Relaxed structures: TiMoS4

One point defect at a time was put into TiMoS4: Ti vacancy; Mo-on-Ti antisite; Ti interstitial. The perfect cell has 24 atoms. Its lattice was held, and the atoms relaxed.

A neutral Ti vacancy in TiMoS4 (P-6m2), 24-atom cell, relaxed in PBE+D3(BJ) (GPAW) (doubtful: the cell, or its vacuum, may be too small for this result):
23
Lattice="6.4392 0 0 -3.2196 5.5765 0 0 0 11.8603" pbc="T T T"
S -0.016 1.793 1.534
S 3.203 1.8 1.522
S -1.644 4.569 1.516
S 1.607 4.568 1.519
S -0.043 5.284 3.854
S 1.61 0.929 4.49
S 4.795 0.883 4.453
S 3.244 3.648 4.559
Ti -1.633 4.683 6.066
Ti 1.679 4.678 6.065
Ti 3.236 1.836 6.277
S 0.027 3.282 6.742
S 1.685 0.777 7.61
S 4.818 0.79 7.587
S 3.244 3.725 7.634
S -0.016 1.791 10.306
S 3.205 1.782 10.31
S -1.621 4.574 10.308
S 1.586 4.574 10.305
Mo 3.202 3.642 11.839
Mo 1.592 0.86 11.851
Mo 4.815 0.859 11.851
Mo -0.017 3.646 11.853

A neutral Ti interstitial in TiMoS4 (P-6m2), 24-atom cell, relaxed in PBE+D3(BJ) (GPAW):
{"group": "P3m1", "cell": {"a": 6.439, "c": 11.86}, "sites": [["Mo", "1c", "2/3", "1/3", 0.0021], ["Mo", "3d", 0.1657, 0.3314, 0.0064], ["S", "1a", 0, 0, 0.1376], ["S", "1a", 0, 0, 0.876], ["S", "1c", "2/3", "1/3", 0.3703], ["S", "1c", "2/3", "1/3", 0.6297], ["S", "3d", 0.0066, 0.5033, 0.8747], ["S", "3d", 0.156, 0.3121, 0.6269], ["S", "3d", 0.1696, 0.3393, 0.369], ["S", "3d", 0.5018, 0.0037, 0.1352], ["Ti", "1a", 0, 0, 0.4894], ["Ti", "1b", "1/3", "2/3", 0.7141], ["Ti", "3d", 0.5018, 0.0036, 0.4978]]}
